Relaxed structures: CsCaInBr6

Films of CsCaInBr6 with (11-20) faces were cut to different thicknesses. Each has the bulk's composition, and bare surfaces. The in-plane lattice was held at the bulk's, and all atoms relaxed.

CsCaInBr6 (P312), relaxed in PBEsol:
{"group": "P312", "cell": {"a": 7.202, "c": 7.983}, "sites": [["Br", "6l", 0.3779, 0.0191, 0.698], ["Ca", "1d", "1/3", "2/3", 0.5], ["Cs", "1a", 0, 0, 0], ["In", "1f", "2/3", "1/3", 0.5]]}

CsCaInBr6 (P312), relaxed in r2SCAN:
{"group": "P312", "cell": {"a": 7.256, "c": 8.133}, "sites": [["Br", "6l", 0.3769, 0.0204, 0.6946], ["Ca", "1d", "1/3", "2/3", 0.5], ["Cs", "1a", 0, 0, 0], ["In", "1f", "2/3", "1/3", 0.5]]}

CsCaInBr6 (P312), relaxed in r2SCAN+D4:
{"group": "P312", "cell": {"a": 7.228, "c": 8.022}, "sites": [["Br", "6l", 0.3769, 0.0199, 0.6976], ["Ca", "1d", "1/3", "2/3", 0.5], ["Cs", "1a", 0, 0, 0], ["In", "1f", "2/3", "1/3", 0.5]]}

The (11-20) surface of CsCaInBr6 (P312), 3.6 Å film, relaxed in HSE06:
9
Lattice="8.1078 0 0 0 12.6747 0 0 0 15.8593" pbc="T T F"
Br 3.355 12.474 6.137
Br 5.99 3.542 6.859
Br 6.004 9.411 7.193
Ca 4.054 2.016 7.93
Cs 0 6.072 7.93
In 4.054 10.77 7.93
Br 2.103 9.411 8.666
Br 2.118 3.542 9.001
Br 4.753 12.474 9.722

The (11-20) surface of CsCaInBr6 (P312), 3.6 Å film, relaxed in PBEsol:
9
Lattice="7.9834 0 0 0 12.4742 0 0 0 15.8593" pbc="T T F"
Br 3.357 12.279 6.11
Br 5.921 3.499 6.897
Br 5.979 9.241 7.271
Ca 3.992 1.978 7.93
Cs 0 6.006 7.93
In 3.992 10.585 7.93
Br 2.005 9.241 8.589
Br 2.062 3.499 8.962
Br 4.626 12.279 9.75

The (11-20) surface of CsCaInBr6 (P312), 3.6 Å film, relaxed in r2SCAN:
9
Lattice="8.1341 0 0 0 12.5677 0 0 0 15.8593" pbc="T T F"
Br 3.403 12.363 6.113
Br 6.037 3.509 6.906
Br 6.042 9.31 7.241
Ca 4.067 2 7.93
Cs 0 6.091 7.93
In 4.067 10.668 7.93
Br 2.092 9.31 8.618
Br 2.097 3.509 8.953
Br 4.731 12.363 9.746

The (11-20) surface of CsCaInBr6 (P312), 3.6 Å film, relaxed in r2SCAN+D4:
9
Lattice="8.0229 0 0 0 12.5196 0 0 0 15.8593" pbc="T T F"
Br 3.291 12.317 6.132
Br 5.96 3.493 6.857
Br 5.968 9.27 7.189
Ca 4.011 1.994 7.93
Cs 0 6.078 7.93
In 4.011 10.626 7.93
Br 2.055 9.27 8.671
Br 2.063 3.493 9.002
Br 4.732 12.317 9.728

The (11-20) surface of CsCaInBr6 (P312), 7.2 Å film, relaxed in HSE06:
18
Lattice="8.1078 0 0 0 12.6747 0 0 0 19.4604" pbc="T T F"
Br 6.527 3.636 6.236
Br 5.241 8.882 6.858
Ca 5.134 2.056 7.897
Br 2.972 0.031 7.965
Br 6.625 12.264 8.038
Cs 7.624 6.26 8.256
Br 2.932 3.968 8.528
In 4.481 10.649 8.459
Br 2.116 9.291 9.008
Br 5.992 2.954 10.452
Br 5.176 10.306 10.933
In 3.627 4.311 11.002
Cs 0.484 12.597 11.204
Br 1.483 5.926 11.422
Br 5.136 6.368 11.495
Ca 2.973 8.394 11.563
Br 2.867 2.544 12.602
Br 1.581 9.973 13.225

The (11-20) surface of CsCaInBr6 (P312), 7.2 Å film, relaxed in PBEsol:
18
Lattice="7.9834 0 0 0 12.4742 0 0 0 19.4604" pbc="T T F"
Br 6.471 3.611 6.313
Br 5.18 8.664 6.928
Ca 5.032 2.046 7.907
Br 2.886 0.052 7.992
Br 6.526 12.082 7.991
Cs 7.455 6.128 8.425
Br 2.849 3.927 8.512
In 4.411 10.473 8.478
Br 2.05 9.15 9.036
Br 5.934 2.913 10.425
Br 5.134 10.165 10.948
In 3.572 4.235 10.982
Cs 0.529 12.366 11.036
Br 1.458 5.845 11.469
Br 5.097 6.289 11.469
Ca 2.951 8.283 11.553
Br 2.804 2.427 12.532
Br 1.513 9.848 13.147

The (11-20) surface of CsCaInBr6 (P312), 7.2 Å film, relaxed in r2SCAN:
18
Lattice="8.1341 0 0 0 12.5677 0 0 0 19.4604" pbc="T T F"
Br 6.592 3.618 6.262
Br 5.227 8.717 6.946
Ca 5.131 2.06 7.874
Br 2.949 0.058 7.995
Br 6.606 12.148 7.961
Cs 7.656 6.185 8.391
Br 2.956 3.995 8.504
In 4.465 10.556 8.472
Br 2.087 9.217 9.046
Br 6.048 2.933 10.414
In 3.669 4.273 10.988
Br 5.178 10.278 10.956
Cs 0.478 12.469 11.069
Br 1.529 5.865 11.5
Br 5.185 6.342 11.466
Ca 3.004 8.344 11.586
Br 2.907 2.433 12.514
Br 1.542 9.902 13.198

The (11-20) surface of CsCaInBr6 (P312), 7.2 Å film, relaxed in r2SCAN+D4:
18
Lattice="8.0229 0 0 0 12.5196 0 0 0 19.4604" pbc="T T F"
Br 6.646 3.502 6.191
Br 5.042 8.626 7.102
Ca 5.131 2.039 7.84
Br 2.878 0.123 8.048
Br 6.521 12.039 8.009
Cs 7.592 6.133 8.314
Br 3.032 4.072 8.397
In 4.331 10.541 8.561
Br 1.915 9.263 9.134
Br 6.108 3.003 10.327
In 3.692 4.281 10.9
Br 4.991 10.332 11.063
Cs 0.431 12.393 11.146
Br 5.145 6.383 11.412
Br 1.502 5.779 11.452
Ca 2.892 8.299 11.62
Br 2.981 2.366 12.358
Br 1.377 9.762 13.269

The (11-20) surface of CsCaInBr6 (P312), 10.8 Å film, relaxed in HSE06:
27
Lattice="8.1078 0 0 0 12.6747 0 0 0 23.0615" pbc="T T F"
Br 5.473 3.84 6.124
Br 3.702 9.102 6.076
Br 5.625 12.375 6.976
Cs 6.571 6.919 7.17
Ca 4.391 2.136 7.924
In 3.843 10.702 8.013
Br 2.258 0.067 8.36
Br 2.641 4 9.282
Br 2.126 9.244 9.57
Br 5.726 9.876 9.678
Br 5.708 2.167 10.461
Br 5.658 6.049 10.598
In 4.054 4.056 11.531
Ca 4.054 8.262 11.531
Cs 0 12.172 11.531
Br 2.45 6.049 12.464
Br 2.4 2.167 12.601
Br 2.382 9.876 13.383
Br 5.982 9.244 13.492
Br 5.467 4 13.779
Br 5.849 0.067 14.701
In 4.265 10.702 15.048
Ca 3.717 2.136 15.138
Cs 1.537 6.919 15.891
Br 2.482 12.375 16.086
Br 2.635 3.84 16.938
Br 4.406 9.102 16.985

The (11-20) surface of CsCaInBr6 (P312), 10.8 Å film, relaxed in PBEsol:
27
Lattice="7.9834 0 0 0 12.4742 0 0 0 23.0615" pbc="T T F"
Br 3.597 8.982 6.119
Br 5.413 3.777 6.172
Br 5.588 12.191 7.061
Cs 6.341 6.844 7.223
Ca 4.342 2.116 7.981
In 3.782 10.549 8.08
Br 2.215 0.118 8.459
Br 2.584 3.951 9.283
Br 2.065 9.105 9.625
Br 5.681 9.657 9.695
Br 5.649 2.087 10.489
Br 5.6 5.947 10.6
In 3.992 3.967 11.531
Ca 3.992 8.115 11.531
Cs 0 11.913 11.531
Br 2.384 5.947 12.462
Br 2.335 2.087 12.573
Br 5.918 9.105 13.436
Br 2.303 9.657 13.366
Br 5.399 3.951 13.778
Br 5.768 0.118 14.603
In 4.202 10.549 14.981
Ca 3.642 2.116 15.081
Cs 1.642 6.844 15.838
Br 2.395 12.191 16.001
Br 2.57 3.777 16.89
Br 4.386 8.982 16.942

The (11-20) surface of CsCaInBr6 (P312), 10.8 Å film, relaxed in r2SCAN:
27
Lattice="8.1341 0 0 0 12.5677 0 0 0 23.0615" pbc="T T F"
Br 3.693 9.022 6.086
Br 5.504 3.835 6.159
Br 5.633 12.273 6.987
Cs 6.622 6.93 7.191
Ca 4.398 2.131 7.936
In 3.84 10.611 8.037
Br 2.262 0.087 8.42
Br 2.642 3.982 9.282
Br 2.12 9.129 9.578
Br 5.738 9.787 9.698
Br 5.712 2.1 10.469
Br 5.678 5.987 10.581
In 4.067 4.002 11.531
Ca 4.067 8.173 11.531
Cs 0 12.028 11.531
Br 2.456 5.987 12.48
Br 2.422 2.1 12.592
Br 2.396 9.787 13.363
Br 6.014 9.129 13.483
Br 5.492 3.982 13.78
Br 5.872 0.087 14.642
In 4.294 10.611 15.024
Ca 3.736 2.131 15.125
Cs 1.512 6.93 15.871
Br 2.501 12.273 16.075
Br 2.63 3.835 16.902
Br 4.441 9.022 16.976

The (11-20) surface of CsCaInBr6 (P312), 14.4 Å film, relaxed in HSE06:
36
Lattice="8.1078 0 0 0 12.6747 0 0 0 26.6626" pbc="T T F"
Br 5.052 9.151 6.134
Br 5.99 4.013 6.591
Br 6.431 12.566 7.606
Cs 7.733 6.79 7.783
Br 2.806 12.584 7.888
Ca 4.705 2.193 8.105
In 4.578 10.668 8.062
Br 2.548 9.141 9.144
Br 2.491 3.711 9.299
Br 6.049 9.86 10.081
Br 5.426 6.007 10.518
Br 5.554 2.201 10.819
Cs 0.371 12.607 10.86
Ca 3.984 8.295 11.539
In 3.806 4.151 11.599
Br 2.159 6.161 12.292
Br 2.868 10.653 12.773
Br 2.293 2.333 12.873
Br 5.815 8.67 13.789
Br 5.24 4.315 13.89
Br 5.949 12.499 14.371
Ca 4.124 1.957 15.123
In 4.302 10.488 15.063
Cs 7.737 6.27 15.803
Br 2.554 8.538 15.844
Br 2.682 12.344 16.144
Br 2.059 3.522 16.582
Br 5.617 10.048 17.364
Br 5.56 2.804 17.519
In 3.53 4.331 18.6
Ca 3.403 8.53 18.558
Br 5.302 6.246 18.774
Cs 0.375 0.453 18.88
Br 1.676 6.229 19.057
Br 2.118 10.351 20.071
Br 3.056 2.814 20.528

The (11-20) surface of CsCaInBr6 (P312), 14.4 Å film, relaxed in PBEsol:
36
Lattice="7.9834 0 0 0 12.4742 0 0 0 26.6626" pbc="T T F"
Br 4.949 8.995 6.224
Br 5.942 3.978 6.707
Br 6.357 12.377 7.7
Cs 7.48 6.806 7.87
Br 2.727 12.435 7.932
Ca 4.644 2.177 8.197
In 4.482 10.513 8.159
Br 2.434 9.033 9.23
Br 2.406 3.603 9.354
Br 5.952 9.673 10.162
Br 5.321 5.909 10.527
Cs 0.394 12.393 10.834
Br 5.49 2.117 10.879
In 3.727 4.055 11.636
Ca 3.874 8.139 11.574
Br 2.067 6.045 12.335
Br 2.815 10.51 12.757
Br 2.247 2.222 12.911
Br 5.737 8.459 13.752
Br 5.168 4.273 13.906
Br 5.916 12.282 14.327
In 4.256 10.292 15.027
Ca 4.109 1.902 15.089
Cs 7.59 6.156 15.828
Br 2.493 8.354 15.784
Br 2.663 12.146 16.135
Br 2.032 3.436 16.5
Br 5.577 9.84 17.308
Br 5.549 2.796 17.432
In 3.501 4.276 18.504
Ca 3.339 8.414 18.466
Br 5.256 6.198 18.73
Cs 0.503 0.569 18.792
Br 1.627 6.14 18.963
Br 2.041 10.215 19.956
Br 3.034 2.758 20.439

The (11-20) surface of CsCaInBr6 (P312), 14.4 Å film, relaxed in r2SCAN:
36
Lattice="8.1341 0 0 0 12.5677 0 0 0 26.6626" pbc="T T F"
Br 5.078 9.047 6.17
Br 6.012 4.01 6.652
Br 6.447 12.473 7.62
Cs 7.753 6.792 7.855
Br 2.804 12.491 7.903
Ca 4.703 2.188 8.135
In 4.59 10.579 8.091
Br 2.547 9.056 9.166
Br 2.464 3.669 9.318
Br 6.071 9.765 10.111
Br 5.417 5.945 10.501
Br 5.545 2.139 10.846
Cs 0.379 12.502 10.825
In 3.8 4.103 11.617
Ca 3.99 8.219 11.551
Br 2.147 6.117 12.322
Br 2.894 10.595 12.756
Br 2.293 2.272 12.89
Br 5.841 8.556 13.773
Br 5.24 4.311 13.907
Br 5.987 12.401 14.34
In 4.334 10.387 15.045
Ca 4.145 1.935 15.112
Cs 7.755 6.218 15.838
Br 2.589 8.423 15.816
Br 2.717 12.229 16.162
Br 2.063 3.481 16.552
Br 5.67 9.953 17.345
Br 5.587 2.772 17.496
Ca 3.431 8.472 18.527
In 3.544 4.295 18.571
Cs 0.381 0.508 18.808
Br 5.33 6.207 18.76
Br 1.687 6.189 19.043
Br 2.122 10.294 20.01
Br 3.056 2.763 20.493

The (11-20) surface of CsCaInBr6 (P312), 14.4 Å film, relaxed in r2SCAN+D4:
36
Lattice="8.0229 0 0 0 12.5196 0 0 0 26.6626" pbc="T T F"
Br 5.065 8.963 6.252
Br 5.967 4.001 6.743
Br 6.403 12.437 7.676
Br 2.761 12.426 7.922
Cs 7.817 6.683 7.998
In 4.563 10.528 8.137
Ca 4.63 2.174 8.186
Br 2.506 9.039 9.233
Br 2.348 3.649 9.321
Br 6.045 9.706 10.149
Br 5.308 5.909 10.496
Br 5.394 2.103 10.921
Cs 0.368 12.446 10.865
In 3.666 4.111 11.624
Ca 3.954 8.197 11.595
Br 2.015 6.145 12.283
Br 2.936 10.628 12.75
Br 2.141 2.313 12.914
Br 5.882 8.573 13.749
Br 5.087 4.368 13.913
Br 6.008 12.405 14.38
In 4.357 10.371 15.039
Ca 4.069 1.937 15.067
Br 2.629 8.363 15.742
Cs 7.655 6.187 15.798
Br 2.715 12.169 16.167
Br 1.978 3.446 16.513
Br 5.674 9.908 17.342
Br 5.517 2.779 17.43
In 3.46 4.268 18.526
Ca 3.393 8.434 18.477
Cs 0.206 0.423 18.665
Br 5.262 6.166 18.741
Br 1.62 6.177 18.987
Br 2.056 10.26 19.92
Br 2.958 2.703 20.41
